Relaxed structures: InScO3

Films of InScO3 with (11-20) faces were cut to different thicknesses. Each has the bulk's composition, and bare surfaces. The in-plane lattice was held at the bulk's, and all atoms relaxed.

The (11-20) surface of InScO3 (R3c), 5.5 Å film, relaxed in PBE:
20
Lattice="7.9669 0 0 -0.4868 5.7825 0 0 0 17.9224" pbc="T T F"
O 5.9 2.856 6.668
O 3.045 0.829 6.846
O 0.39 4.912 6.951
In 1.02 1.185 7.571
In 4.918 1.395 7.662
Sc 6.496 4.389 7.652
Sc 2.332 4.741 7.667
O 4.38 4.943 8.157
O 7.065 0.782 8.365
O 1.854 2.881 8.548
O 1.611 5.773 9.374
O 6.821 3.673 9.558
O 4.623 2.052 9.765
Sc 6.739 1.498 10.27
Sc 2.576 1.85 10.255
In 4.675 4.286 10.26
In 0.777 4.077 10.351
O 0.634 2.02 10.972
O 2.801 3.72 11.076
O 5.657 5.747 11.254

The (11-20) surface of InScO3 (R3c), 8.2 Å film, relaxed in PBE:
30
Lattice="7.9669 0 0 -0.4868 5.7825 0 0 0 20.6516" pbc="T T F"
O 5.954 2.849 6.624
O 3.045 0.815 6.843
O 0.382 4.968 6.934
In 1.039 1.218 7.649
In 4.927 1.374 7.565
Sc 6.509 4.409 7.586
Sc 2.299 4.717 7.685
O 4.38 4.894 8.161
O 7.047 0.814 8.415
O 1.808 2.915 8.646
O 1.613 5.764 9.362
O 6.848 3.701 9.487
O 4.588 1.995 9.619
In 4.732 4.15 10.193
Sc 6.662 1.679 10.252
Sc 2.679 1.679 10.399
In 0.749 4.15 10.459
O 0.604 1.995 11.032
O 2.865 3.701 11.165
O 5.596 5.764 11.29
O 5.791 2.915 12.006
O 3.063 0.814 12.237
O 0.396 4.894 12.491
In 5.023 1.218 13.003
Sc 6.283 4.717 12.967
In 0.944 1.374 13.087
Sc 2.525 4.409 13.065
O 4.366 4.968 13.718
O 7.028 0.815 13.809
O 1.97 2.849 14.028

The (11-20) surface of InScO3 (R3c), 10.9 Å film, relaxed in PBE:
40
Lattice="7.9669 0 0 -0.4868 5.7825 0 0 0 23.3809" pbc="T T F"
O 5.979 2.833 6.61
O 3.047 0.839 6.847
O 0.379 4.973 6.943
In 4.947 1.377 7.571
Sc 6.499 4.4 7.587
In 1.017 1.217 7.664
Sc 2.318 4.748 7.666
O 4.384 4.892 8.168
O 7.039 0.8 8.448
O 1.797 2.927 8.649
O 2.119 0 9.344
O 6.829 3.681 9.477
O 4.586 2.016 9.609
In 4.756 4.183 10.239
Sc 6.627 1.645 10.314
Sc 2.702 1.708 10.362
In 0.75 4.113 10.36
O 0.608 1.962 11.047
O 2.859 3.73 11.183
O 6.042 0 11.396
O 5.799 2.891 11.985
O 3.103 0.838 12.198
O 0.365 4.853 12.334
In 0.994 1.222 13.021
Sc 2.459 4.599 13.019
In 5 1.292 13.142
Sc 6.384 4.536 13.067
O 4.342 4.907 13.772
O 7.072 0.79 13.904
O 1.876 2.891 14.037
O 2.041 0.036 14.732
O 6.796 3.691 14.933
O 4.628 2.001 15.213
Sc 2.562 1.857 15.715
In 0.774 4.109 15.717
Sc 6.742 1.509 15.794
In 4.704 4.268 15.81
O 0.622 2.082 16.438
O 2.804 3.73 16.534
O 5.736 5.724 16.77
